Relaxed structures: LaH6P3O12

In LaH6P3O12, one P atom in 9 was replaced by Si, Ge or As. All runs used one cell of 66 atoms, in which the atoms and the lattice relaxed.

LaH6P3O12 (P3), relaxed in HSE06:
{"group": "P3", "cell": {"a": 6.791, "c": 6.157}, "sites": [["H", "3d", 0.0425, 0.4926, 0.1234], ["H", "3d", 0.0427, 0.4925, 0.8765], ["La", "1a", 0, 0, 0], ["O", "3d", 0.041, 0.4043, 0], ["O", "3d", 0.2719, 0.2567, 0.7084], ["O", "3d", 0.2721, 0.2567, 0.2916], ["O", "3d", 0.4821, 0.1011, 0.5001], ["P", "3d", 0.39, 0.2762, 0.5]]}

LaH6P3O12 (P3), relaxed in PBEsol:
{"group": "P3", "cell": {"a": 6.656, "c": 6.175}, "sites": [["H", "3d", 0.0344, 0.5384, 0.1247], ["H", "3d", 0.0348, 0.5389, 0.8751], ["La", "1a", 0, 0, 0], ["O", "3d", 0.0002, 0.2673, 0.2901], ["O", "3d", 0.0004, 0.2673, 0.7098], ["O", "3d", 0.0269, 0.6262, 0], ["O", "3d", 0.472, 0.3757, 0.5002], ["P", "3d", 0.3862, 0.1033, 0.5001]]}

LaH6P3O12 (P3), relaxed in r2SCAN:
{"group": "P3", "cell": {"a": 6.698, "c": 6.183}, "sites": [["H", "3d", 0.0401, 0.5433, 0.8768], ["H", "3d", 0.0404, 0.5438, 0.1234], ["La", "1a", 0, 0, 0], ["O", "3d", 0.0328, 0.6288, 0], ["O", "3d", 0.2686, 0.0048, 0.2921], ["O", "3d", 0.2688, 0.005, 0.7079], ["O", "3d", 0.4759, 0.3771, 0.4999], ["P", "3d", 0.3877, 0.1069, 0.5]]}
